Relaxed structures: Ti4O7

In Ti4O7, one Ti atom in 16 (site 4 of 4) was replaced by V or Nb. All runs used one cell of 44 atoms, in which the atoms and the lattice relaxed.

Ti4O7 (P-1), spin-polarized, relaxed in r2SCAN:
{"group": "P-1", "cell": {"a": 5.59, "b": 6.903, "c": 7.11, "alpha": 64.28, "beta": 71.17, "gamma": 75.23}, "sites": [["O", "2i", 0.0269, 0.1717, 0.5194], ["O", "2i", 0.0876, 0.3831, 0.7638], ["O", "2i", 0.1719, 0.7781, 0.7988], ["O", "2i", 0.2046, 0.9465, 0.0667], ["O", "2i", 0.354, 0.3337, 0.0865], ["O", "2i", 0.3909, 0.532, 0.3454], ["O", "2i", 0.4642, 0.8961, 0.37], ["Ti", "2i", 0.1819, 0.0964, 0.2632], ["Ti", "2i", 0.189, 0.0974, 0.761], ["Ti", "2i", 0.2832, 0.623, 0.5903], ["Ti", "2i", 0.2863, 0.6294, 0.0838]]}

Ti4O7 (P-1), spin-polarized, relaxed in PBEsol (doubtful):
{"group": "P-1", "cell": {"a": 5.56, "b": 6.852, "c": 7.102, "alpha": 64.09, "beta": 71.16, "gamma": 75.27}, "sites": [["O", "2i", 0.025, 0.1745, 0.519], ["O", "2i", 0.0849, 0.3857, 0.7678], ["O", "2i", 0.1727, 0.7786, 0.7982], ["O", "2i", 0.2062, 0.9469, 0.0677], ["O", "2i", 0.3552, 0.3376, 0.0869], ["O", "2i", 0.3885, 0.5343, 0.3478], ["O", "2i", 0.4646, 0.8959, 0.3731], ["Ti", "2i", 0.183, 0.0957, 0.2652], ["Ti", "2i", 0.1863, 0.0957, 0.7609], ["Ti", "2i", 0.2826, 0.6344, 0.0841], ["Ti", "2i", 0.2851, 0.6243, 0.5923]]}

Ti4O7 (P-1), spin-polarized, relaxed in HSE06:
{"group": "P-1", "cell": {"a": 5.569, "b": 6.959, "c": 7.118, "alpha": 63.95, "beta": 70.87, "gamma": 75.14}, "sites": [["O", "2i", 0.0371, 0.1644, 0.5187], ["O", "2i", 0.084, 0.3774, 0.7657], ["O", "2i", 0.1703, 0.782, 0.8023], ["O", "2i", 0.2007, 0.9464, 0.0698], ["O", "2i", 0.3491, 0.3355, 0.0887], ["O", "2i", 0.3947, 0.5316, 0.3436], ["O", "2i", 0.4562, 0.8999, 0.3656], ["Ti", "2i", 0.1766, 0.1024, 0.2596], ["Ti", "2i", 0.1951, 0.0943, 0.7622], ["Ti", "2i", 0.269, 0.6263, 0.5941], ["Ti", "2i", 0.2906, 0.6258, 0.0948]]}

V substituting for Ti (site 4 of 4) in Ti4O7 (P-1), 1 in 16, spin-polarized, relaxed in PBEsol (doubtful):
44
Lattice="-0.5512 4.0361 -6.1841 3.2593 -2.5801 -6.1896 -7.3161 -6.6339 0.0142" pbc="T T T"
O -1.842 -2.713 -11.821
Ti 2.051 1.442 -10.886
Ti -2.791 -3.847 -10.731
O -0.697 -0.741 -10.225
Ti 0.953 -1.62 -9.856
O -3.943 -5.084 -9.383
O -2.97 -2.681 -9.151
Ti -0.591 0.456 -8.717
O -5.57 -2.863 -8.485
O 0 -2.86 -8.487
O 1.1 -0.403 -8.328
Ti -4.116 -3.899 -7.815
O -3.447 -7.262 -7.612
Ti -1.638 -2.601 -7.645
O -1.714 -0.658 -7.617
O -2.21 -4.578 -7.449
O -0.444 2.04 -7.431
O -5.069 -5.051 -6.716
Ti 2.134 -0.375 -6.709
Ti -3.451 -0.344 -6.675
O -3.514 -2.41 -6.593
O 2.053 -2.405 -6.601
O -6.658 -2.768 -5.754
O -1.086 -2.746 -5.76
Ti -6.741 -4.797 -5.651
V -1.181 -4.769 -5.693
O 0.468 -0.121 -5.637
O -4.161 -7.229 -4.924
O -2.41 -0.601 -4.928
O -2.916 -4.547 -4.728
Ti -2.952 -2.637 -4.713
O -1.159 2.089 -4.741
Ti -0.501 -1.267 -4.547
O -5.711 -4.767 -4.024
O -4.595 -2.324 -3.879
O 0.958 -2.313 -3.877
Ti -4.025 -5.667 -3.671
O -1.637 -2.5 -3.208
O -0.662 -0.096 -2.974
Ti -5.578 -3.552 -2.498
O -3.912 -4.441 -2.132
Ti -1.791 -1.321 -1.633
Ti -6.665 -6.625 -1.469
O -2.747 -2.46 -0.538

Nb substituting for Ti (site 4 of 4) in Ti4O7 (P-1), 1 in 16, spin-polarized, relaxed in r2SCAN:
44
Lattice="-0.5138 4.1311 -6.2472 3.2823 -2.5629 -6.2236 -7.3817 -6.7658 0.0804" pbc="T T T"
O -1.908 -2.788 -11.812
Ti 2.071 1.548 -10.974
Ti -2.799 -3.958 -10.723
O -0.685 -0.639 -10.275
Ti 1.049 -1.559 -9.931
O -3.974 -5.118 -9.386
O -2.967 -2.721 -9.167
Ti -0.537 0.575 -8.748
O -5.575 -2.885 -8.464
O -0.003 -2.79 -8.537
O 1.136 -0.31 -8.377
Ti -4.117 -3.935 -7.798
Ti -1.638 -2.453 -7.704
O -1.678 -0.59 -7.708
O -3.465 -7.366 -7.615
O -0.398 2.138 -7.507
O -2.228 -4.608 -7.434
Ti -5.225 -7.051 -6.661
O -5.072 -5.08 -6.696
Ti -3.498 -0.275 -6.669
O -3.499 -2.437 -6.586
O 2.082 -2.365 -6.633
O -1.067 -2.745 -5.839
Nb -1.122 -4.925 -5.73
O -6.697 -2.834 -5.741
O 0.464 -0.101 -5.689
Ti 0.612 1.859 -5.728
O -2.41 -0.59 -4.961
O -4.209 -7.34 -4.881
O -1.155 2.184 -4.774
O -2.959 -4.62 -4.676
Ti -2.963 -2.704 -4.723
Ti -0.523 -1.238 -4.604
O -5.763 -4.898 -4.006
O -4.61 -2.429 -3.856
O 0.953 -2.317 -3.913
Ti -4.08 -5.755 -3.605
O -1.636 -2.482 -3.244
O -0.648 -0.066 -2.995
Ti -5.631 -3.669 -2.471
O -3.933 -4.554 -2.092
Ti -1.798 -1.264 -1.673
Ti -6.712 -6.727 -1.393
O -2.674 -2.466 -0.59

Nb substituting for Ti (site 4 of 4) in Ti4O7 (P-1), 1 in 16, spin-polarized, relaxed in PBEsol (doubtful):
44
Lattice="-0.5098 4.1006 -6.2162 3.2545 -2.5591 -6.2026 -7.339 -6.742 0.0639" pbc="T T T"
O -1.906 -2.769 -11.762
Ti 2.08 1.514 -10.933
Ti -2.779 -3.968 -10.682
O -0.696 -0.628 -10.226
Ti 0.996 -1.577 -9.908
O -3.946 -5.13 -9.356
O -2.963 -2.718 -9.144
Ti -0.522 0.565 -8.693
O -5.558 -2.891 -8.456
O -0.023 -2.796 -8.528
O 1.136 -0.359 -8.355
Ti -4.118 -3.932 -7.79
Ti -1.653 -2.462 -7.68
O -1.676 -0.593 -7.666
O -3.451 -7.314 -7.581
O -0.394 2.128 -7.473
O -2.218 -4.582 -7.432
O -5.052 -5.099 -6.691
Ti -5.196 -7.065 -6.645
O -3.485 -2.445 -6.578
O 2.045 -2.367 -6.617
Ti -3.473 -0.309 -6.642
O -1.047 -2.729 -5.814
Nb -1.132 -4.885 -5.719
O -6.649 -2.836 -5.73
O 0.449 -0.081 -5.659
Ti 0.603 1.863 -5.701
O -4.199 -7.329 -4.873
O -2.394 -0.604 -4.933
O -1.153 2.136 -4.764
O -2.948 -4.635 -4.681
Ti -2.916 -2.709 -4.722
Ti -0.497 -1.258 -4.574
O -5.744 -4.849 -3.982
O 0.952 -2.312 -3.879
O -4.566 -2.429 -3.834
Ti -4.078 -5.761 -3.63
O -1.621 -2.489 -3.232
O -0.654 -0.059 -2.994
Ti -5.565 -3.638 -2.453
O -3.912 -4.57 -2.104
Ti -1.795 -1.261 -1.677
Ti -6.699 -6.688 -1.405
O -2.656 -2.489 -0.608
